Relaxed structures: HfZrS2Se2

In strained HfZrS2Se2, one S atom in 8 (next to 3 Hf) was replaced by N, Cl or As. All runs used one cell of 24 atoms, in which the atoms and the lattice normal to the strained plane relaxed.

HfZrS2Se2 (P3m1), under +1% of biaxial strain in the (0001) plane, relaxed in PBE+D3(BJ) (VASP):
{"group": "P3m1", "cell": {"a": 3.709, "c": 11.755}, "sites": [["Hf", "1a", 0, 0, 0.0064], ["S", "1b", "1/3", "2/3", 0.1234], ["S", "1b", "1/3", "2/3", 0.6258], ["Se", "1c", "2/3", "1/3", 0.3679], ["Se", "1c", "2/3", "1/3", 0.8695], ["Zr", "1a", 0, 0, 0.5071]]}

HfZrS2Se2 (P3m1), under +1% of biaxial strain in the (0001) plane, relaxed in r2SCAN+rVV10 (VASP):
{"group": "P3m1", "cell": {"a": 3.709, "c": 12.074}, "sites": [["Hf", "1a", 0, 0, 0.006], ["S", "1b", "1/3", "2/3", 0.1196], ["S", "1b", "1/3", "2/3", 0.6225], ["Se", "1c", "2/3", "1/3", 0.3716], ["Se", "1c", "2/3", "1/3", 0.8739], ["Zr", "1a", 0, 0, 0.5065]]}

N substituting for S (next to 3 Hf) in HfZrS2Se2 (P3m1), under +1% of biaxial strain in the (0001) plane, 1 in 8, spin-polarized, relaxed in PBE+D3(BJ) (VASP):
{"group": "P3m1", "cell": {"a": 7.417, "c": 11.577}, "sites": [["Hf", "1b", "1/3", "2/3", 0.0107], ["Hf", "3d", 0.3043, 0.1522, 0.015], ["N", "1a", 0, 0, 0.0735], ["S", "1a", 0, 0, 0.6278], ["S", "3d", 0.0006, 0.5003, 0.1269], ["S", "3d", 0.5002, 0.0004, 0.6279], ["Se", "1c", "2/3", "1/3", 0.3667], ["Se", "1c", "2/3", "1/3", 0.8797], ["Se", "3d", 0.1666, 0.3331, 0.3661], ["Se", "3d", 0.1695, 0.339, 0.8678], ["Zr", "1b", "1/3", "2/3", 0.507], ["Zr", "3d", 0.3335, 0.1668, 0.5078]]}

Cl substituting for S (next to 3 Hf) in HfZrS2Se2 (P3m1), under +1% of biaxial strain in the (0001) plane, 1 in 8, spin-polarized, relaxed in PBE+D3(BJ) (VASP):
{"group": "P3m1", "cell": {"a": 7.417, "c": 11.805}, "sites": [["Cl", "1a", 0, 0, 0.1286], ["Hf", "1b", "1/3", "2/3", 0.0059], ["Hf", "3d", 0.3454, 0.1727, 0.0021], ["S", "1a", 0, 0, 0.6263], ["S", "3d", 0.0002, 0.5001, 0.6267], ["S", "3d", 0.5012, 0.0024, 0.1231], ["Se", "1c", "2/3", "1/3", 0.3691], ["Se", "1c", "2/3", "1/3", 0.8635], ["Se", "3d", 0.1652, 0.3304, 0.871], ["Se", "3d", 0.167, 0.3339, 0.369], ["Zr", "1b", "1/3", "2/3", 0.5078], ["Zr", "3d", 0.3334, 0.1667, 0.5077]]}

As substituting for S (next to 3 Hf) in HfZrS2Se2 (P3m1), under +1% of biaxial strain in the (0001) plane, 1 in 8, spin-polarized, relaxed in PBE+D3(BJ) (VASP):
{"group": "P3m1", "cell": {"a": 7.417, "c": 11.673}, "sites": [["As", "1a", 0, 0, 0.1412], ["Hf", "1b", "1/3", "2/3", 0.0075], ["Hf", "3d", 0.3332, 0.1666, 0.0062], ["S", "1a", 0, 0, 0.6264], ["S", "3d", 0.0012, 0.5006, 0.1239], ["S", "3d", 0.0027, 0.5013, 0.6252], ["Se", "1c", "2/3", "1/3", 0.367], ["Se", "1c", "2/3", "1/3", 0.8677], ["Se", "3d", 0.1648, 0.3296, 0.3654], ["Se", "3d", 0.1669, 0.3338, 0.8679], ["Zr", "1b", "1/3", "2/3", 0.5029], ["Zr", "3d", 0.3336, 0.1668, 0.5072]]}

As substituting for S (next to 3 Hf) in HfZrS2Se2 (P3m1), under +1% of biaxial strain in the (0001) plane, 1 in 8, spin-polarized, relaxed in r2SCAN+rVV10 (VASP):
{"group": "P3m1", "cell": {"a": 7.417, "c": 11.987}, "sites": [["As", "1a", 0, 0, 0.1357], ["Hf", "1b", "1/3", "2/3", 0.0068], ["Hf", "3d", 0.333, 0.1665, 0.0058], ["S", "1a", 0, 0, 0.623], ["S", "3d", 0.0013, 0.5006, 0.1198], ["S", "3d", 0.0014, 0.5007, 0.6224], ["Se", "1c", "2/3", "1/3", 0.3705], ["Se", "1c", "2/3", "1/3", 0.8718], ["Se", "3d", 0.1657, 0.3314, 0.3697], ["Se", "3d", 0.1669, 0.3337, 0.8721], ["Zr", "1b", "1/3", "2/3", 0.5041], ["Zr", "3d", 0.3334, 0.1667, 0.5063]]}
